Magnetic moments of Eu2AlSi (C2/c)

The starting structure is that of NaSi (C2/c), with Na replaced by Eu, and the Si on one of its sites replaced by Al.

Method
VASP relaxed the atoms and the lattice in PBE+U, with PBE PAW potentials (Al, Si, Eu), a 520 eV cutoff, Gaussian smearing of 0.1 eV, U = 6 eV on Eu f and 5×5×3 k-points along the computed cell's own vectors. The spins are collinear and spin–orbit coupling is left out, so no moment has an orbital part. An atom's moment is the part within a sphere round it, so the atoms' moments needn't add up to the cell's. In a test, a search of spin orders like the one below ended with antiparallel spins for three in four known antiferromagnets, and with parallel ones for seven in eight ferromagnets.

Computing times, on virtual CPUs of a shared Intel Xeon server
Method | k-points | Work | Runs | Total CPU time
PBE+U (VASP) | 5×5×3 | 1 cell of 16 atoms, relaxed | 6 | 57 h
A total includes any relaxation, mostly from another method's geometry, and further runs for band edges, spin states, other properties or references, whose cells and meshes can differ.

The PBE+U formation energy is against the pure elements, each relaxed by the same method, and has no fitted corrections. In a test on known compounds, such values lay typically 0.05 eV per atom from measured enthalpies, and over 0.18 in one case of ten. It doesn't show whether the crystal is stable against other compounds.

Structure
The crystal is monoclinic (C2/c). Its 16-atom cell in fractional coordinates:
a, b, c = 7.177, 7.177, 12.017 Å; α, β, γ = 114.8°, 114.8°, 53.82°
Al 0.9952 0.8028 0.1463
Al 0.1972 0.0048 0.3537
Al 0.0048 0.1972 0.8537
Al 0.8028 0.9952 0.6463
Si 0.213 0.6134 0.3408
Si 0.3866 0.787 0.1592
Si 0.787 0.3866 0.6592
Si 0.6134 0.213 0.8408
Eu 0.7133 0.5518 0.4262
Eu 0.4482 0.2867 0.0738
Eu 0.2867 0.4482 0.5738
Eu 0.5518 0.7133 0.9262
Eu 0.9717 0.3154 0.1433
Eu 0.6846 0.0283 0.3567
Eu 0.0283 0.6846 0.8567
Eu 0.3154 0.9717 0.6433

Spin moments in μB, in the same order of atoms:
PBE+U: −0.02 −0.02 −0.02 −0.02 −0.06 −0.06 −0.06 −0.06 6.74 6.74 6.74 6.74 6.73 6.73 6.73 6.73

Results
Property | Method and value
Net spin moment of the 16-atom cell | PBE+U gives 56.11 μB
Formation energy | PBE+U gives −0.347 eV/atom
Volume | PBE+U gives 27.56 Å³ per atom

In PBE+U the state given has parallel spins, and no gap or one of under 0.1 eV. Its spins started with sizes of 7 μB on Eu. The crystal was first relaxed from a start with parallel spins, and two other patterns of signs were then tried at that geometry. The first state is the one given. The nearest other had antiparallel spins that don't cancel, with a net moment of 42.07 μB for this cell, and lay within 1 meV per atom of Eu of it, above or below. So small a difference leaves the true order open. The relaxation kept the symmetry of the atoms and their starting spins. Any distortions of under 0.02 Å were then averaged out.